Relaxed structures: Cs4NF

Films of Cs4NF with (010) faces were cut to different thicknesses. Each has the bulk's composition, and bare surfaces. Indices refer to the conventional cell of the ordered crystal (C2/m). On the hexagonal axes of the simpler crystal in which N and F aren't told apart, (010) is of the type {11-20}. The in-plane lattice was held at the bulk's, and all atoms relaxed.

The (010) surface of Cs4NF (C2/m), 4.5 Å film, relaxed in PBE (GPAW):
12
Lattice="7.5784 0.0161 0 -2.9185 16.0126 0 0 0 15.2541" pbc="T T F"
Cs 5.625 1.463 6.176
Cs -0.965 14.566 6.176
Cs 4.133 6.553 6.292
Cs 0.527 9.475 6.292
F 0 0 7.596
N 3.789 0.008 7.562
F -1.459 8.006 7.658
N 2.33 8.014 7.692
Cs 1.986 1.469 8.962
Cs 2.674 14.56 8.962
Cs 0.495 6.56 9.078
Cs 4.165 9.469 9.078

The (010) surface of Cs4NF (C2/m), 6.8 Å film, relaxed in PBE (GPAW):
18
Lattice="7.5784 0.0161 0 -2.9185 16.0126 0 0 0 17.5081" pbc="T T F"
Cs 5.69 1.405 6.194
Cs -1.03 14.624 6.194
Cs 3.811 6.51 6.552
Cs 0.849 9.519 6.552
F -1.459 8.006 6.92
N 3.789 0.008 8.16
F 0 0 8.754
Cs 1.691 2.269 8.754
Cs -0.017 6.304 8.754
N 2.33 8.014 8.754
Cs 4.677 9.725 8.754
Cs 2.969 13.76 8.754
N 3.789 0.008 9.348
F -1.459 8.006 10.588
Cs 3.811 6.51 10.956
Cs 0.849 9.519 10.956
Cs 5.69 1.405 11.314
Cs -1.03 14.624 11.314

The (010) surface of Cs4NF (C2/m), 9.0 Å film, relaxed in PBE (GPAW):
24
Lattice="7.5784 0.0161 0 -2.9185 16.0126 0 0 0 19.7622" pbc="T T F"
Cs 5.868 1.203 6.221
Cs -1.208 14.825 6.221
Cs 3.964 6.533 6.425
Cs 0.696 9.496 6.425
N 3.789 0.008 7.428
F -1.459 8.006 7.359
N 2.33 8.014 8.143
F 0 0 8.367
Cs 2.332 1.753 8.927
Cs 2.328 14.276 8.927
Cs 0.213 6.434 9.063
Cs 4.447 9.595 9.063
Cs 5.907 1.589 10.699
Cs -1.247 14.44 10.699
Cs 3.787 6.27 10.836
Cs 0.873 9.759 10.836
F -1.459 8.006 11.396
N 3.789 0.008 11.619
N 2.33 8.014 12.334
F 0 0 12.403
Cs 2.155 1.49 13.337
Cs 2.505 14.539 13.337
Cs 0.251 6.819 13.541
Cs 4.409 9.21 13.541
